Relaxed structures: MgPb2I6

A uniaxial stress strained MgPb2I6 along [010]. Positive strain is tensile. Indices refer to the conventional cell of the ordered crystal (C2/m). On the hexagonal axes of the simpler crystal in which Mg and Pb aren't told apart, [010] is of the type <11-20>. The atoms and the rest of the lattice relaxed, so that the only stress is the imposed one.

MgPb2I6 (C2/m), relaxed in HSE06+D3(BJ) (our DFT code):
{"group": "C2/m", "cell": {"a": 15.805, "b": 4.329, "c": 10.234, "beta": 102.32}, "sites": [["I", "4i", 0.0161, 0, 0.2879], ["I", "4i", 0.1293, 0.5, 0.013], ["I", "4i", 0.1827, 0.5, 0.6476], ["Mg", "2a", 0, 0, 0], ["Pb", "4i", 0.1669, 0.5, 0.329]]}

MgPb2I6 (C2/m), relaxed in optB88-vdW (SIESTA):
{"group": "C2/m", "cell": {"a": 16.242, "b": 4.448, "c": 10.551, "beta": 102.89}, "sites": [["I", "4i", 0.0168, 0, 0.287], ["I", "4i", 0.1291, 0.5, 0.0147], ["I", "4i", 0.1837, 0.5, 0.6461], ["Mg", "2a", 0, 0, 0], ["Pb", "4i", 0.167, 0.5, 0.3294]]}

MgPb2I6 (C2/m), -3% uniaxial strain along [010], relaxed in r2SCAN+D3(BJ) (our DFT code):
{"group": "C2/m", "cell": {"a": 16.576, "b": 4.271, "c": 10.465, "beta": 103.15}, "sites": [["I", "4i", 0.0167, 0, 0.287], ["I", "4i", 0.1259, 0.5, 0.0172], ["I", "4i", 0.1881, 0.5, 0.6488], ["Mg", "2a", 0, 0, 0], ["Pb", "4i", 0.1647, 0.5, 0.3313]]}

MgPb2I6 (C2/m), -3% uniaxial strain along [010], relaxed in rVV10 (our DFT code):
{"group": "C2/m", "cell": {"a": 16.388, "b": 4.307, "c": 10.458, "beta": 102.0}, "sites": [["I", "4i", 0.0147, 0, 0.2898], ["I", "4i", 0.1286, 0.5, 0.0138], ["I", "4i", 0.1834, 0.5, 0.6495], ["Mg", "2a", 0, 0, 0], ["Pb", "4i", 0.1659, 0.5, 0.3311]]}

MgPb2I6 (C2/m), -3% uniaxial strain along [010], relaxed in HSE06+D3(BJ) (our DFT code):
{"group": "C2/m", "cell": {"a": 16.129, "b": 4.199, "c": 10.183, "beta": 101.89}, "sites": [["I", "4i", 0.0132, 0, 0.2907], ["I", "4i", 0.1282, 0.5, 0.0149], ["I", "4i", 0.1867, 0.5, 0.6535], ["Mg", "2a", 0, 0, 0], ["Pb", "4i", 0.1636, 0.5, 0.3326]]}

MgPb2I6 (C2/m), -3% uniaxial strain along [010], relaxed in optB88-vdW (SIESTA):
{"group": "C2/m", "cell": {"a": 16.579, "b": 4.314, "c": 10.502, "beta": 102.46}, "sites": [["I", "4i", 0.0148, 0, 0.29], ["I", "4i", 0.1277, 0.5, 0.0157], ["I", "4i", 0.1868, 0.5, 0.6507], ["Mg", "2a", 0, 0, 0], ["Pb", "4i", 0.1644, 0.5, 0.3323]]}

MgPb2I6 (C2/m), -1.5% uniaxial strain along [010], relaxed in r2SCAN+D3(BJ) (our DFT code):
{"group": "C2/m", "cell": {"a": 16.41, "b": 4.337, "c": 10.488, "beta": 103.33}, "sites": [["I", "4i", 0.0175, 0, 0.2855], ["I", "4i", 0.1265, 0.5, 0.017], ["I", "4i", 0.1869, 0.5, 0.6468], ["Mg", "2a", 0, 0, 0], ["Pb", "4i", 0.1657, 0.5, 0.3301]]}

MgPb2I6 (C2/m), -1.5% uniaxial strain along [010], relaxed in rVV10 (our DFT code):
{"group": "C2/m", "cell": {"a": 16.233, "b": 4.374, "c": 10.474, "beta": 102.14}, "sites": [["I", "4i", 0.0153, 0, 0.2885], ["I", "4i", 0.1291, 0.5, 0.0136], ["I", "4i", 0.1827, 0.5, 0.6481], ["Mg", "2a", 0, 0, 0], ["Pb", "4i", 0.1666, 0.5, 0.3302]]}

MgPb2I6 (C2/m), -1.5% uniaxial strain along [010], relaxed in HSE06+D3(BJ) (our DFT code):
{"group": "C2/m", "cell": {"a": 15.978, "b": 4.264, "c": 10.202, "beta": 102.05}, "sites": [["I", "4i", 0.014, 0, 0.2895], ["I", "4i", 0.1286, 0.5, 0.0145], ["I", "4i", 0.1857, 0.5, 0.6517], ["Mg", "2a", 0, 0, 0], ["Pb", "4i", 0.1645, 0.5, 0.3314]]}

MgPb2I6 (C2/m), -1.5% uniaxial strain along [010], relaxed in optB88-vdW (SIESTA):
{"group": "C2/m", "cell": {"a": 16.424, "b": 4.381, "c": 10.52, "beta": 102.62}, "sites": [["I", "4i", 0.0154, 0, 0.2887], ["I", "4i", 0.1283, 0.5, 0.0155], ["I", "4i", 0.186, 0.5, 0.6492], ["Mg", "2a", 0, 0, 0], ["Pb", "4i", 0.1652, 0.5, 0.3312]]}

MgPb2I6 (C2/m), +1.5% uniaxial strain along [010], relaxed in r2SCAN+D3(BJ) (our DFT code):
{"group": "C2/m", "cell": {"a": 16.107, "b": 4.469, "c": 10.528, "beta": 103.74}, "sites": [["I", "4i", 0.0187, 0, 0.2825], ["I", "4i", 0.1278, 0.5, 0.0169], ["I", "4i", 0.1853, 0.5, 0.6438], ["Mg", "2a", 0, 0, 0], ["Pb", "4i", 0.1674, 0.5, 0.328]]}

MgPb2I6 (C2/m), +1.5% uniaxial strain along [010], relaxed in rVV10 (our DFT code):
{"group": "C2/m", "cell": {"a": 15.917, "b": 4.507, "c": 10.505, "beta": 102.51}, "sites": [["I", "4i", 0.0162, 0, 0.2856], ["I", "4i", 0.1305, 0.5, 0.0135], ["I", "4i", 0.1812, 0.5, 0.6456], ["Mg", "2a", 0, 0, 0], ["Pb", "4i", 0.1681, 0.5, 0.3285]]}

MgPb2I6 (C2/m), +1.5% uniaxial strain along [010], relaxed in HSE06+D3(BJ) (our DFT code):
{"group": "C2/m", "cell": {"a": 15.659, "b": 4.394, "c": 10.246, "beta": 102.5}, "sites": [["I", "4i", 0.0167, 0, 0.2868], ["I", "4i", 0.1298, 0.5, 0.0129], ["I", "4i", 0.1821, 0.5, 0.6464], ["Mg", "2a", 0, 0, 0], ["Pb", "4i", 0.1676, 0.5, 0.3283]]}

MgPb2I6 (C2/m), +1.5% uniaxial strain along [010], relaxed in optB88-vdW (SIESTA):
{"group": "C2/m", "cell": {"a": 16.084, "b": 4.515, "c": 10.568, "beta": 103.09}, "sites": [["I", "4i", 0.0173, 0, 0.2857], ["I", "4i", 0.1297, 0.5, 0.0148], ["I", "4i", 0.1831, 0.5, 0.6449], ["Mg", "2a", 0, 0, 0], ["Pb", "4i", 0.1677, 0.5, 0.3286]]}

MgPb2I6 (C2/m), +3% uniaxial strain along [010], relaxed in r2SCAN+D3(BJ) (our DFT code):
{"group": "C2/m", "cell": {"a": 15.923, "b": 4.535, "c": 10.575, "beta": 104.16}, "sites": [["I", "4i", 0.0201, 0, 0.2802], ["I", "4i", 0.1289, 0.5, 0.0167], ["I", "4i", 0.1829, 0.5, 0.6403], ["Mg", "2a", 0, 0, 0], ["Pb", "4i", 0.1693, 0.5, 0.3265]]}

MgPb2I6 (C2/m), +3% uniaxial strain along [010], relaxed in rVV10 (our DFT code):
{"group": "C2/m", "cell": {"a": 15.672, "b": 4.573, "c": 10.573, "beta": 103.07}, "sites": [["I", "4i", 0.0193, 0, 0.2822], ["I", "4i", 0.1321, 0.5, 0.012], ["I", "4i", 0.1756, 0.5, 0.6381], ["Mg", "2a", 0, 0, 0], ["Pb", "4i", 0.1724, 0.5, 0.3252]]}

MgPb2I6 (C2/m), +3% uniaxial strain along [010], relaxed in HSE06+D3(BJ) (our DFT code):
{"group": "C2/m", "cell": {"a": 15.484, "b": 4.459, "c": 10.271, "beta": 102.74}, "sites": [["I", "4i", 0.018, 0, 0.2852], ["I", "4i", 0.1306, 0.5, 0.0122], ["I", "4i", 0.1801, 0.5, 0.6434], ["Mg", "2a", 0, 0, 0], ["Pb", "4i", 0.1693, 0.5, 0.3267]]}

MgPb2I6 (C2/m), +3% uniaxial strain along [010], relaxed in optB88-vdW (SIESTA):
{"group": "C2/m", "cell": {"a": 15.897, "b": 4.581, "c": 10.599, "beta": 103.39}, "sites": [["I", "4i", 0.0184, 0, 0.284], ["I", "4i", 0.1307, 0.5, 0.0145], ["I", "4i", 0.181, 0.5, 0.642], ["Mg", "2a", 0, 0, 0], ["Pb", "4i", 0.1693, 0.5, 0.3272]]}

MgPb2I6 (C2/m), +3% uniaxial strain along [010], other dimensions held, relaxed in r2SCAN+D3(BJ) (our DFT code):
{"group": "C2/m", "cell": {"a": 16.264, "b": 4.535, "c": 10.509, "beta": 103.53}, "sites": [["I", "4i", 0.0202, 0, 0.2828], ["I", "4i", 0.126, 0.5, 0.0159], ["I", "4i", 0.1887, 0.5, 0.6457], ["Mg", "2a", 0, 0, 0], ["Pb", "4i", 0.1668, 0.5, 0.3275]]}

MgPb2I6 (C2/m), +3% uniaxial strain along [010], other dimensions held, relaxed in rVV10 (our DFT code):
{"group": "C2/m", "cell": {"a": 16.075, "b": 4.573, "c": 10.49, "beta": 102.32}, "sites": [["I", "4i", 0.0175, 0, 0.2859], ["I", "4i", 0.1286, 0.5, 0.0128], ["I", "4i", 0.1845, 0.5, 0.6475], ["Mg", "2a", 0, 0, 0], ["Pb", "4i", 0.1674, 0.5, 0.3281]]}

MgPb2I6 (C2/m), +3% uniaxial strain along [010], other dimensions held, relaxed in HSE06+D3(BJ) (our DFT code):
{"group": "C2/m", "cell": {"a": 15.812, "b": 4.459, "c": 10.23, "beta": 102.3}, "sites": [["I", "4i", 0.0176, 0, 0.2873], ["I", "4i", 0.128, 0.5, 0.0125], ["I", "4i", 0.1858, 0.5, 0.6489], ["Mg", "2a", 0, 0, 0], ["Pb", "4i", 0.1665, 0.5, 0.3282]]}

MgPb2I6 (C2/m), +3% uniaxial strain along [010], other dimensions held, relaxed in optB88-vdW (SIESTA):
{"group": "C2/m", "cell": {"a": 16.244, "b": 4.581, "c": 10.549, "beta": 102.87}, "sites": [["I", "4i", 0.0186, 0, 0.2863], ["I", "4i", 0.1279, 0.5, 0.0139], ["I", "4i", 0.1864, 0.5, 0.6469], ["Mg", "2a", 0, 0, 0], ["Pb", "4i", 0.167, 0.5, 0.3282]]}
